Relaxed structures: Ag2Te2Se

In Ag2Te2Se, one Te atom in 14 was replaced by P, S or Cl. All runs used one cell of 35 atoms, in which the atoms and the lattice relaxed.

Ag2Te2Se (P-1), relaxed in PBEsol:
{"group": "P-1", "cell": {"a": 4.108, "b": 4.136, "c": 8.872, "alpha": 76.82, "beta": 76.62, "gamma": 60.26}, "sites": [["Ag", "2i", 0.2757, 0.2817, 0.167], ["Se", "1a", 0, 0, 0], ["Te", "2i", 0.4509, 0.439, 0.6588]]}

Ag2Te2Se (P-1), relaxed in r2SCAN:
{"group": "P-1", "cell": {"a": 4.181, "b": 4.183, "c": 9.038, "alpha": 76.67, "beta": 76.65, "gamma": 60.03}, "sites": [["Ag", "2i", 0.278, 0.2784, 0.1658], ["Se", "1a", 0, 0, 0], ["Te", "2i", 0.4488, 0.448, 0.654]]}

P substituting for Te in Ag2Te2Se (P-1), 1 in 14, relaxed in PBEsol:
35
Lattice="-1.1429 -6.1931 -8.4493 -4.7234 4.1344 -8.4724 6.0055 2.0644 -8.4094" pbc="T T T"
Ag 0.229 0.035 -18.346
Se 1.278 -1.989 -16.886
Se -2.353 -0.002 -16.871
Se 1.351 2.036 -16.887
Ag 2.452 -4.092 -15.482
Ag -1.068 2.07 -15.504
Ag -1.253 -2.081 -15.354
Ag -4.592 -0.11 -15.371
Ag 2.468 0.004 -15.373
Ag 2.521 4.272 -15.331
P -3.497 -2.058 -14.191
Te 0.056 -4.146 -14
Te 3.714 -2.079 -13.989
Te 0.03 -0.036 -14.011
Te -3.469 2.065 -14.022
Te 3.639 2.131 -13.991
Te 0.066 4.168 -14.001
Te -3.51 -2.062 -11.828
Te 0.005 -4.115 -11.285
Te 3.682 -2.069 -11.262
Te 0.041 -0.035 -11.284
Te -3.497 2.007 -11.307
Te 3.619 2.101 -11.264
Te 0.104 4.175 -11.286
Ag -2.421 -4.033 -9.919
Ag -2.365 -0.126 -9.917
Ag -2.331 4.132 -9.913
Ag 1.26 -2.085 -9.82
Ag 4.834 0.02 -9.801
Ag 1.222 2.064 -9.822
Se -1.209 -2.108 -8.457
Se 2.431 0.001 -8.414
Se -1.124 2.121 -8.42
Se -4.687 4.084 -8.442
Ag 0.019 -0.03 -7.054

P substituting for Te in Ag2Te2Se (P-1), 1 in 14, relaxed in r2SCAN:
35
Lattice="-1.1567 -6.268 -8.627 -4.7798 4.184 -8.6504 6.0823 2.091 -8.5879" pbc="T T T"
Ag 0.228 0.025 -18.709
Se 1.318 -2.018 -17.251
Se 1.356 2.05 -17.252
Se -2.411 0.015 -17.216
Se 1.341 6.188 -17.196
Ag 2.477 -4.149 -15.814
Ag -1.082 2.106 -15.836
Ag -1.258 -2.097 -15.681
Ag -4.658 -0.11 -15.7
Ag 2.502 0.004 -15.725
Ag 2.56 4.311 -15.663
P -3.538 -2.085 -14.473
Te 0.033 -0.036 -14.271
Te -3.507 2.08 -14.258
Te 3.688 2.156 -14.251
Te 0.05 -4.198 -14.236
Te 3.762 -2.106 -14.248
Te 0.076 4.224 -14.239
Te -3.551 -2.086 -12.148
Te 0.011 -4.167 -11.553
Te 3.761 -2.1 -11.554
Te 0.019 -0.057 -11.576
Te -3.538 2.039 -11.575
Te 3.658 2.16 -11.556
Te 0.102 4.224 -11.556
Ag -2.435 -4.082 -10.102
Ag -2.4 -0.113 -10.102
Ag -2.357 4.183 -10.088
Ag 1.291 -2.104 -10.033
Ag 4.883 0.032 -10.013
Ag 1.236 2.075 -10.035
Se -1.225 -2.109 -8.644
Se 2.461 0.001 -8.6
Se -1.103 2.17 -8.586
Ag 0.031 -0.034 -7.207

S substituting for Te in Ag2Te2Se (P-1), 1 in 14, relaxed in PBEsol:
35
Lattice="-1.1419 -6.1853 -8.4744 -4.7151 4.1258 -8.4958 5.9991 2.0616 -8.4341" pbc="T T T"
Ag 0.131 0.025 -18.368
Se -5.793 -2.057 -16.95
Se 1.332 -2.042 -16.967
Se 1.278 2.013 -16.968
Se -2.317 -0.055 -16.931
Ag -1.078 2.075 -15.554
Ag 2.447 -4.106 -15.534
Ag 2.468 0.002 -15.479
Ag -1.32 -2.065 -15.373
Ag -4.562 -0.182 -15.392
Te 0.035 -4.108 -14.088
Te 3.694 -2.069 -14.064
Te 0.051 -0.031 -14.084
Te -3.483 2.019 -14.109
Te 3.637 2.105 -14.065
Te 0.113 4.158 -14.089
S -3.492 -2.059 -13.906
Te -3.507 -2.062 -11.527
Te 0.009 -4.122 -11.362
Te 0.076 -0.007 -11.364
Te -3.482 2.013 -11.383
Te 0.094 4.171 -11.362
Te 3.635 -2.049 -11.345
Te 3.623 2.053 -11.345
Ag -2.326 4.125 -9.966
Ag -2.36 -4.111 -9.914
Ag 1.24 -2.088 -9.862
Ag -2.32 -0.036 -9.914
Ag 1.226 2.08 -9.862
Ag 4.843 0.007 -9.842
Se -1.184 -2.031 -8.513
Se 2.427 0 -8.474
Se -1.179 2.12 -8.455
Ag 0.037 -0.026 -7.081
Ag -3.429 2.255 -6.917

S substituting for Te in Ag2Te2Se (P-1), 1 in 14, relaxed in r2SCAN:
35
Lattice="-1.1554 -6.2635 -8.6373 -4.7732 4.1752 -8.6567 6.083 2.0883 -8.5983" pbc="T T T"
Ag 0.119 0.008 -18.714
Se -5.859 -2.09 -17.269
Se 1.391 -2.092 -17.306
Se -2.346 -0.062 -17.251
Se 1.261 2.019 -17.307
Ag 2.478 -4.167 -15.83
Ag 2.509 0.001 -15.819
Ag -1.088 2.108 -15.85
Ag -1.34 -2.086 -15.677
Ag -4.619 -0.2 -15.695
Te 0.021 -4.152 -14.314
Te 3.743 -2.09 -14.308
Te 0.068 -0.032 -14.328
Te -3.518 2.017 -14.334
Te 3.69 2.121 -14.307
Te 0.142 4.22 -14.313
S -3.531 -2.087 -14.079
Te -3.549 -2.088 -11.733
Te 0.014 -4.171 -11.619
Te 3.694 -2.072 -11.623
Te 0.077 -0.015 -11.643
Te -3.529 2.041 -11.639
Te 3.668 2.089 -11.622
Te 0.096 4.219 -11.618
Ag -2.365 -4.172 -10.094
Ag 1.266 -2.109 -10.05
Ag -2.351 -0.011 -10.096
Ag -2.354 4.175 -10.138
Ag 4.901 0.012 -10.031
Ag 1.245 2.098 -10.05
Se -1.191 -2.012 -8.689
Se 2.464 0.001 -8.638
Se -1.19 2.148 -8.614
Ag 0.051 -0.03 -7.211
Ag -3.459 2.284 -7.056

Cl substituting for Te in Ag2Te2Se (P-1), 1 in 14, relaxed in PBEsol:
35
Lattice="-1.0996 -5.9342 -8.481 -4.9762 4.0602 -8.5185 6.2125 1.909 -8.449" pbc="T T T"
Te 2.189 -0.881 -19.519
Ag -0.222 0.314 -18.64
Se 1.449 -2 -17.094
Se 1.2 1.874 -17.087
Se -2.447 0.041 -16.987
Se -5.628 -1.901 -16.872
Ag 2.707 -3.974 -15.716
Ag 2.583 0.008 -15.635
Ag -1.122 2.103 -15.561
Ag -1.269 -1.807 -15.392
Ag -4.614 0.013 -15.358
Te 0.256 -3.789 -14.166
Te 4.01 -1.972 -14.205
Te 0.248 4.148 -14.2
Te 0.16 0.117 -14.108
Te 3.928 1.916 -14.132
Te -3.527 2.154 -14.089
Cl -3.445 -1.851 -13.569
Te 3.576 -1.542 -11.531
Te -0.121 4.042 -11.467
Te -0.014 -4.064 -11.432
Te -0.308 -0.145 -11.393
Te -3.837 1.869 -11.361
Te 3.503 1.861 -11.414
Ag -2.748 -0.298 -10.09
Ag -2.475 3.941 -10.076
Ag 1.249 -2.048 -9.983
Ag 1.063 1.898 -9.968
Ag 5.03 0.096 -9.645
Ag -2.154 -4.148 -9.502
Se -1.125 -1.711 -8.567
Se 2.552 -0.106 -8.535
Se -1.161 2.25 -8.387
Ag 0.148 0.104 -7.121
Ag -3.387 2.211 -6.823
